Relaxed structures: BaAu3Si

In BaAu3Si, one Si atom in 6 was replaced by As or Sn. All runs used one cell of 30 atoms, in which the atoms and the lattice relaxed.

BaAu3Si (P21/m), relaxed in r2SCAN:
{"group": "P2_1/m", "cell": {"a": 4.682, "b": 9.276, "c": 5.238, "beta": 90.2}, "sites": [["Au", "2d", 0.5, 0, 0.5], ["Au", "2e", 0.0015, 0.75, 0.5147], ["Au", "2e", 0.4993, 0.25, 0.8378], ["Ba", "2a", 0, 0, 0], ["Si", "2e", 0.498, 0.25, 0.3072]]}

BaAu3Si (P21/m), relaxed in HSE06:
{"group": "P2_1/m", "cell": {"a": 4.688, "b": 9.287, "c": 5.252, "beta": 90.18}, "sites": [["Au", "2d", 0.5, 0, 0.5], ["Au", "2e", 0.0002, 0.25, 0.486], ["Au", "2e", 0.5, 0.25, 0.8376], ["Ba", "2a", 0, 0, 0], ["Si", "2e", 0.5, 0.25, 0.3084]]}

As substituting for Si in BaAu3Si (P21/m), 1 in 6, relaxed in r2SCAN:
30
Lattice="0 -4.6549 -5.3348 -9.217 0 0 0 9.2936 -5.3211" pbc="T T T"
Ba -9.21 4.664 -10.616
Ba -4.615 4.664 -10.616
Si -6.913 2.397 -8.977
Au -4.605 2.286 -7.984
Au -0.003 2.286 -7.984
Au -2.304 -0.03 -7.912
Au -6.913 4.674 -7.906
Au -2.304 4.663 -7.899
Au -4.589 6.979 -7.893
Au -0.02 6.979 -7.893
Si -2.304 2.318 -6.979
Si -2.304 6.987 -6.905
Au -6.913 -2.338 -6.473
Au -6.913 2.327 -6.186
Au -6.913 6.983 -6.091
Ba -9.189 -0.037 -5.356
Ba -4.637 -0.037 -5.356
Ba -4.587 4.638 -5.306
Ba -0.021 4.638 -5.306
Au -2.304 2.273 -4.524
Au -2.304 -2.305 -4.445
Au -2.304 6.986 -4.44
As -6.913 -2.31 -3.939
Si -6.913 2.332 -3.728
Au -6.913 4.701 -2.786
Au -6.913 -0.025 -2.691
Au -4.55 2.249 -2.718
Au -0.058 2.249 -2.718
Au -2.304 0.003 -2.596
Si -2.304 2.318 -1.588

As substituting for Si in BaAu3Si (P21/m), 1 in 6, relaxed in HSE06:
30
Lattice="0 -4.6661 -5.3466 -9.2271 0 0 0 9.313 -5.3303" pbc="T T T"
Ba -9.222 4.675 -10.635
Ba -4.618 4.675 -10.635
Si -6.92 2.416 -8.968
Au -4.609 2.28 -7.999
Au -0.005 2.28 -7.999
Au -2.307 -0.029 -7.931
Au -6.92 4.705 -7.916
Au -2.307 4.68 -7.911
Au -4.6 6.991 -7.923
Au -0.014 6.991 -7.923
Si -2.307 2.329 -7.007
Si -2.307 7.011 -6.926
Au -6.92 -2.354 -6.487
Au -6.92 2.344 -6.202
Au -6.92 6.997 -6.084
Ba -9.194 -0.044 -5.374
Ba -4.646 -0.044 -5.374
Ba -4.587 4.643 -5.314
Ba -0.026 4.643 -5.314
Au -2.307 -2.304 -4.451
Au -2.307 2.272 -4.535
Au -2.307 7.002 -4.445
As -6.92 -2.316 -3.944
Si -6.92 2.335 -3.728
Au -6.92 4.713 -2.788
Au -6.92 -0.038 -2.693
Au -4.557 2.236 -2.723
Au -0.056 2.236 -2.723
Au -2.307 0.008 -2.605
Si -2.307 2.329 -1.602

Sn substituting for Si in BaAu3Si (P21/m), 1 in 6, relaxed in r2SCAN:
30
Lattice="0 -4.7201 -5.3231 -9.3062 0 0 0 9.4082 -5.2953" pbc="T T T"
Si -6.98 2.32 -9.037
Au -2.327 0.01 -7.884
Au -9.282 2.364 -7.946
Au -4.677 2.364 -7.946
Au -6.98 4.54 -7.918
Au -2.327 4.764 -7.853
Au -4.49 7.037 -7.898
Au -0.163 7.037 -7.898
Si -2.327 2.388 -6.956
Si -2.327 7.073 -6.751
Au -6.98 -2.254 -6.403
Au -6.98 7.024 -6.168
Au -6.98 2.292 -6.113
Ba -4.626 -0.029 -5.348
Ba -0.028 -0.029 -5.348
Ba -4.642 4.706 -5.27
Ba -0.011 4.706 -5.27
Ba -9.291 9.388 -5.297
Ba -4.669 9.388 -5.297
Au -2.327 -2.405 -4.576
Au -2.327 2.335 -4.488
Au -2.327 7.108 -4.32
Sn -6.98 -2.373 -3.735
Si -6.98 2.454 -3.692
Au -6.98 0.127 -2.686
Au -4.622 2.203 -2.717
Au -0.031 2.203 -2.717
Au -6.98 4.782 -2.73
Au -2.327 -0.04 -2.561
Si -2.327 2.374 -1.723

Sn substituting for Si in BaAu3Si (P21/m), 1 in 6, relaxed in PBEsol:
30
Lattice="0 -4.6228 -5.3045 -9.1692 0 0 0 9.226 -5.2872" pbc="T T T"
Ba -4.584 4.594 -10.581
Ba -0.001 4.594 -10.581
Si -6.877 2.286 -9.079
Au -2.292 -0.019 -7.898
Au -9.142 2.341 -7.926
Au -4.612 2.341 -7.926
Au -6.877 4.452 -7.877
Au -2.292 4.66 -7.852
Au -4.445 6.97 -7.863
Au -0.14 6.97 -7.863
Si -2.292 2.314 -6.899
Si -2.292 6.914 -6.712
Au -6.877 -2.203 -6.413
Au -6.877 6.899 -6.209
Au -6.877 2.241 -6.124
Ba -4.556 -0.016 -5.347
Ba -0.029 -0.016 -5.347
Ba -4.576 4.616 -5.264
Ba -0.008 4.616 -5.264
Au -2.292 -2.321 -4.486
Au -2.292 2.295 -4.447
Au -2.292 6.956 -4.291
Sn -6.877 -2.35 -3.781
Si -6.877 2.381 -3.717
Au -4.547 2.156 -2.703
Au -0.037 2.156 -2.703
Au -6.877 4.694 -2.73
Au -2.292 -0.039 -2.595
Au -6.877 0.092 -2.643
Si -2.292 2.301 -1.633

Sn substituting for Si in BaAu3Si (P21/m), 1 in 6, relaxed in HSE06:
30
Lattice="0 -4.7291 -5.3324 -9.3207 0 0 0 9.4337 -5.3112" pbc="T T T"
Si -6.99 2.328 -9.056
Au -9.294 2.38 -7.961
Au -4.687 2.38 -7.961
Au -2.33 0.012 -7.905
Au -6.99 4.553 -7.945
Au -2.33 4.782 -7.875
Au -4.502 7.044 -7.916
Au -0.158 7.044 -7.916
Si -2.33 2.394 -6.98
Si -2.33 7.098 -6.775
Au -6.99 -2.255 -6.416
Au -6.99 7.037 -6.197
Au -6.99 2.303 -6.118
Ba -4.633 -0.031 -5.359
Ba -0.027 -0.031 -5.359
Ba -4.651 4.725 -5.278
Ba -0.01 4.725 -5.278
Ba -9.302 9.407 -5.318
Ba -4.679 9.407 -5.318
Au -2.33 -2.409 -4.582
Au -2.33 2.343 -4.498
Au -2.33 7.131 -4.326
Sn -6.99 -2.377 -3.741
Si -6.99 2.474 -3.687
Au -6.99 0.132 -2.705
Au -4.631 2.212 -2.721
Au -0.029 2.212 -2.721
Au -6.99 4.803 -2.724
Au -2.33 -0.039 -2.57
Si -2.33 2.38 -1.737
